Mg2RuRhNi4C2 (I4/mmm)

This crystal was built from MgCoNi2C (P4/mmm; itself made from MgCNi3 by substitution) by replacing 50% of the Co by Rh in an ordered pattern, then replacing Co by Ru.

How was it computed?
The geometry is from PBEsol (420 eV cutoff) under symmetry constraints. Values from the machine-learned potential PET-OMat-S follow a separate relaxation.

Computing times, on virtual CPUs of a shared Intel Xeon (Granite Rapids) server
Method | k-points | One run
PBEsol | 7×7×7 | 56 s on 1 CPU
PET-OMat-S | n/a | under 1 s on 1 CPU
One run is the wall time to compute the 10-atom cell from scratch, at fixed geometry with those k-points, plus any analysis of its bands, orbitals and charges, which differs between methods.

The density of states is a broadened average over interpolated bands, and can be 20% or more from the value at the Fermi level itself. The properties listed below are for a state with no moment on Ni. The formation energy's elemental references include diamond-cubic C.

Where are the atoms?
data_Mg2RuRhNi4C2
_symmetry_space_group_name_H-M 'I4/mmm'
_symmetry_Int_Tables_number 139
_cell_length_a 5.373
_cell_length_b 5.373
_cell_length_c 7.928
_cell_angle_alpha 90
_cell_angle_beta 90
_cell_angle_gamma 90
loop_
_atom_site_label
_atom_site_fract_x
_atom_site_fract_y
_atom_site_fract_z
C1 0 0 0.2517
Mg1 0 0.5 0
Rh1 0 0 0
Ru1 0 0 0.5
Ni1 0.25 0.25 0.25

What is known of its stability?
At 0 K, PET-OMat-S finds no imaginary vibration in a supercell of 80 atoms.

What does the calculation predict?
Method | Formation energy (eV/atom) | Volume per atom (Å³) | Bulk modulus (GPa) | Density of states at E_F (states/eV per atom)
PBEsol | −0.181 | 11.44 | n/a | 0.60
PET-OMat-S | −0.180 | 11.81 | 183 | n/a

It has no band gap in PBEsol.